Relaxed structures: LuPt2Si2

In LuPt2Si2, one Lu atom in 8 was replaced by Sc, Y or Hf. All runs used one cell of 40 atoms, in which the atoms and the lattice relaxed.

LuPt2Si2 (P4/nmm), relaxed in r2SCAN+SOC:
{"group": "P4/nmm", "origin": 2, "cell": {"a": 4.083, "c": 10.0}, "sites": [["Lu", "2c", 0.25, 0.25, 0.2496], ["Pt", "2a", 0.25, 0.75, 0], ["Pt", "2c", 0.25, 0.25, 0.6281], ["Si", "2b", 0.25, 0.75, 0.5], ["Si", "2c", 0.25, 0.25, 0.8628]]}

Sc substituting for Lu in LuPt2Si2 (P4/nmm), 1 in 8, relaxed in r2SCAN:
{"group": "I4mm", "cell": {"a": 8.182, "c": 19.941}, "sites": [["Lu", "2a", 0, 0, 0.6254], ["Lu", "4b", 0, 0.5, 0.1251], ["Lu", "8c", 0.25, 0.25, 0.3748], ["Pt", "2a", 0, 0, 0.3145], ["Pt", "2a", 0, 0, 0.8132], ["Pt", "4b", 0, 0.5, 0.314], ["Pt", "8c", 0.2491, 0.2491, 0.186], ["Pt", "8d", 0, 0.2495, 0.9999], ["Pt", "8d", 0, 0.2501, 0.5005], ["Sc", "2a", 0, 0, 0.1245], ["Si", "2a", 0, 0, 0.4323], ["Si", "2a", 0, 0, 0.9312], ["Si", "4b", 0, 0.5, 0.432], ["Si", "8c", 0.2486, 0.2486, 0.0684], ["Si", "8d", 0, 0.2491, 0.25], ["Si", "8d", 0, 0.2505, 0.7496]]}

Sc substituting for Lu in LuPt2Si2 (P4/nmm), 1 in 8, relaxed in PBEsol:
{"group": "I4mm", "cell": {"a": 8.132, "c": 19.931}, "sites": [["Lu", "2a", 0, 0, 0.6254], ["Lu", "4b", 0, 0.5, 0.1252], ["Lu", "8c", 0.25, 0.25, 0.8748], ["Pt", "2a", 0, 0, 0.3148], ["Pt", "2a", 0, 0, 0.8133], ["Pt", "4b", 0, 0.5, 0.3141], ["Pt", "8c", 0.249, 0.249, 0.1859], ["Pt", "8d", 0, 0.2494, 0.9999], ["Pt", "8d", 0, 0.2501, 0.5005], ["Sc", "2a", 0, 0, 0.1242], ["Si", "2a", 0, 0, 0.432], ["Si", "2a", 0, 0, 0.9308], ["Si", "4b", 0, 0.5, 0.4316], ["Si", "8c", 0.2486, 0.2486, 0.0688], ["Si", "8d", 0, 0.2491, 0.25], ["Si", "8d", 0, 0.2505, 0.7496]]}

Sc substituting for Lu in LuPt2Si2 (P4/nmm), 1 in 8, relaxed in r2SCAN+SOC:
{"group": "I4mm", "cell": {"a": 8.143, "c": 20.049}, "sites": [["Lu", "2a", 0, 0, 0.6247], ["Lu", "4b", 0, 0.5, 0.1246], ["Lu", "8c", 0.2499, 0.2499, 0.3754], ["Pt", "2a", 0, 0, 0.315], ["Pt", "2a", 0, 0, 0.8136], ["Pt", "4b", 0, 0.5, 0.3143], ["Pt", "8c", 0.2491, 0.2491, 0.1857], ["Pt", "8d", 0, 0.2495, 0.9999], ["Pt", "8d", 0, 0.2501, 0.5005], ["Sc", "2a", 0, 0, 0.1236], ["Si", "2a", 0, 0, 0.4318], ["Si", "2a", 0, 0, 0.9307], ["Si", "4b", 0, 0.5, 0.4314], ["Si", "8c", 0.2486, 0.2486, 0.0689], ["Si", "8d", 0, 0.2491, 0.25], ["Si", "8d", 0, 0.2505, 0.7496]]}

Y substituting for Lu in LuPt2Si2 (P4/nmm), 1 in 8, relaxed in r2SCAN:
{"group": "I4mm", "cell": {"a": 8.226, "c": 19.864}, "sites": [["Lu", "2a", 0, 0, 0.6253], ["Lu", "4b", 0, 0.5, 0.1254], ["Lu", "8c", 0.2499, 0.2499, 0.8745], ["Pt", "2a", 0, 0, 0.3123], ["Pt", "2a", 0, 0, 0.8147], ["Pt", "4b", 0, 0.5, 0.3137], ["Pt", "8c", 0.2484, 0.2484, 0.6866], ["Pt", "8d", 0, 0.2492, 0.4995], ["Pt", "8d", 0, 0.2512, 0], ["Si", "2a", 0, 0, 0.431], ["Si", "2a", 0, 0, 0.9331], ["Si", "4b", 0, 0.5, 0.432], ["Si", "8c", 0.2493, 0.2493, 0.5678], ["Si", "8d", 0, 0.2494, 0.7506], ["Si", "8d", 0, 0.2515, 0.2497], ["Y", "2a", 0, 0, 0.1263]]}

Y substituting for Lu in LuPt2Si2 (P4/nmm), 1 in 8, relaxed in PBEsol:
{"group": "I4mm", "cell": {"a": 8.181, "c": 19.821}, "sites": [["Lu", "2a", 0, 0, 0.6254], ["Lu", "4b", 0, 0.5, 0.1256], ["Lu", "8c", 0.2499, 0.2499, 0.8744], ["Pt", "2a", 0, 0, 0.3123], ["Pt", "2a", 0, 0, 0.8147], ["Pt", "4b", 0, 0.5, 0.3138], ["Pt", "8c", 0.2484, 0.2484, 0.6865], ["Pt", "8d", 0, 0.2492, 0.4995], ["Pt", "8d", 0, 0.2512, 0], ["Si", "2a", 0, 0, 0.4306], ["Si", "2a", 0, 0, 0.9328], ["Si", "4b", 0, 0.5, 0.4318], ["Si", "8c", 0.2494, 0.2494, 0.5681], ["Si", "8d", 0, 0.2494, 0.7507], ["Si", "8d", 0, 0.2514, 0.2496], ["Y", "2a", 0, 0, 0.1264]]}

Y substituting for Lu in LuPt2Si2 (P4/nmm), 1 in 8, relaxed in r2SCAN+SOC:
{"group": "I4mm", "cell": {"a": 8.193, "c": 19.942}, "sites": [["Lu", "2a", 0, 0, 0.6248], ["Lu", "4b", 0, 0.5, 0.125], ["Lu", "8c", 0.2499, 0.2499, 0.8749], ["Pt", "2a", 0, 0, 0.3124], ["Pt", "2a", 0, 0, 0.815], ["Pt", "4b", 0, 0.5, 0.314], ["Pt", "8c", 0.2483, 0.2483, 0.6863], ["Pt", "8d", 0, 0.2491, 0.4994], ["Pt", "8d", 0, 0.2512, 0], ["Si", "2a", 0, 0, 0.4304], ["Si", "2a", 0, 0, 0.9326], ["Si", "4b", 0, 0.5, 0.4316], ["Si", "8c", 0.2492, 0.2492, 0.5683], ["Si", "8d", 0, 0.2493, 0.7507], ["Si", "8d", 0, 0.2516, 0.2497], ["Y", "2a", 0, 0, 0.1261]]}

Hf substituting for Lu in LuPt2Si2 (P4/nmm), 1 in 8, relaxed in r2SCAN:
{"group": "I4mm", "cell": {"a": 8.177, "c": 19.926}, "sites": [["Hf", "2a", 0, 0, 0.1222], ["Lu", "2a", 0, 0, 0.6261], ["Lu", "4b", 0, 0.5, 0.1244], ["Lu", "8c", 0.2489, 0.2489, 0.8754], ["Pt", "2a", 0, 0, 0.3143], ["Pt", "2a", 0, 0, 0.8127], ["Pt", "4b", 0, 0.5, 0.314], ["Pt", "8c", 0.2475, 0.2475, 0.1858], ["Pt", "8d", 0, 0.2489, 0.0005], ["Pt", "8d", 0, 0.2496, 0.5006], ["Si", "2a", 0, 0, 0.4321], ["Si", "2a", 0, 0, 0.9307], ["Si", "4b", 0, 0.5, 0.4321], ["Si", "8c", 0.2479, 0.2479, 0.0685], ["Si", "8d", 0, 0.2493, 0.2505], ["Si", "8d", 0, 0.2506, 0.749]]}

Hf substituting for Lu in LuPt2Si2 (P4/nmm), 1 in 8, relaxed in PBEsol:
{"group": "I4mm", "cell": {"a": 8.106, "c": 20.002}, "sites": [["Hf", "2a", 0, 0, 0.1209], ["Lu", "2a", 0, 0, 0.6254], ["Lu", "4b", 0, 0.5, 0.1239], ["Lu", "8c", 0.2491, 0.2491, 0.8759], ["Pt", "2a", 0, 0, 0.3152], ["Pt", "2a", 0, 0, 0.8129], ["Pt", "4b", 0, 0.5, 0.3144], ["Pt", "8c", 0.2473, 0.2473, 0.1855], ["Pt", "8d", 0, 0.2486, 0.0002], ["Pt", "8d", 0, 0.2502, 0.5008], ["Si", "2a", 0, 0, 0.4319], ["Si", "2a", 0, 0, 0.9298], ["Si", "4b", 0, 0.5, 0.4313], ["Si", "8c", 0.2481, 0.2481, 0.0692], ["Si", "8d", 0, 0.249, 0.2506], ["Si", "8d", 0, 0.2507, 0.7489]]}

Hf substituting for Lu in LuPt2Si2 (P4/nmm), 1 in 8, relaxed in r2SCAN+SOC:
{"group": "I4mm", "cell": {"a": 8.084, "c": 20.268}, "sites": [["Hf", "2a", 0, 0, 0.1178], ["Lu", "2a", 0, 0, 0.6247], ["Lu", "4b", 0, 0.5, 0.1232], ["Lu", "8c", 0.2491, 0.2491, 0.877], ["Pt", "2a", 0, 0, 0.3165], ["Pt", "2a", 0, 0, 0.8132], ["Pt", "4b", 0, 0.5, 0.315], ["Pt", "8c", 0.2467, 0.2467, 0.1849], ["Pt", "8d", 0, 0.2487, 0], ["Pt", "8d", 0, 0.2503, 0.501], ["Si", "2a", 0, 0, 0.4319], ["Si", "2a", 0, 0, 0.9291], ["Si", "4b", 0, 0.5, 0.4308], ["Si", "8c", 0.2478, 0.2478, 0.0697], ["Si", "8d", 0, 0.2484, 0.2509], ["Si", "8d", 0, 0.2511, 0.7488]]}
